Orthorhombic PbInGaO4 from first principles

PbInGaO4 was derived from CaIn2O4 (Fd-3m) by replacing Ca by Pb, then replacing 50% of the In by Ga in an ordered pattern.

HSE06: hybrid DFT (VASP), gave the structure
r2SCAN: meta-GGA DFT (VASP), relaxed for itself
MACE-MPA-0+D3(BJ): machine-learned potential, relaxed for itself

Computing times, on virtual CPUs of a shared AMD EPYC server
Method | k-points | One run
HSE06 (VASP) | 3×3×3 | 25 min on 16 CPUs
r2SCAN (VASP) | 5×5×5 | 4.1 min on 6 CPUs
SCAN (VASP) | 5×5×5 | 11 min on 2 CPUs
MVS (VASP) | 5×5×5 | 6.8 min on 2 CPUs
DD-r2SCANH (VASP) | 3×3×3 | 9.1 min on 16 CPUs
MACE-MPA-0+D3(BJ) | n/a | under 1 s on 1 CPU
One run is the wall time to compute the 14-atom cell from scratch, at fixed geometry with those k-points, plus any analysis of its bands, orbitals and charges, which differs between methods. One run of DD-r2SCANH (VASP) leaves out the run for its permittivity. Semilocal runs correct the energies, forces and stresses of HSE06 (VASP) for a coarse k-mesh, and a single run's time leaves them out.

Spin-orbit coupling is left out of the properties listed below, though the crystal holds Pb. The HSE06 k-mesh is coarse, which can put its gap about 0.05 eV off.

Property | HSE06 | r2SCAN | MACE-MPA-0+D3(BJ)
Band gap (eV) | 2.58 | 1.95 | n/a
Formation energy (eV/atom) | −1.519 | −1.697 | −1.680
Volume per atom (Å³) | 13.71 | 13.77 | 13.95
Bulk modulus (GPa) | n/a | n/a | 110
Harmonic-mean electron mass (m_e) | n/a | 0.745 | n/a
Harmonic-mean hole mass (m_e) | n/a | 0.88 | n/a

In HSE06 the gap is indirect; the valence edge is mainly O p and Pb s.

At 0 K, MACE-MPA-0+D3(BJ) finds no imaginary vibration at the zone centre.

The crystal is orthorhombic (Imma). Its primitive cell in POSCAR format:
PbInGaO4
1.0
0 4.3297 4.3297
4.4905 -0.3031 4.6329
4.4905 4.6329 -0.3031
O Pb Ga In
8 2 2 2
Direct
0.8767 0.8957 0.8957
0.3733 0.3543 0.3543
0.9182 0.3543 0.3543
0.3318 0.8957 0.8957
0.8881 0.9256 0.2983
0.3619 0.3244 0.9517
0.3619 0.9517 0.3244
0.8881 0.2983 0.9256
0.77 0.73 0.73
0.48 0.52 0.52
0.125 0.125 0.125
0.625 0.125 0.125
0.125 0.125 0.625
0.125 0.625 0.125

In has 6 O at 2.17 to 2.24 Å; Ga has 6 O at 2.01 to 2.06 Å; Pb has 4 O at 2.24 to 2.43 Å.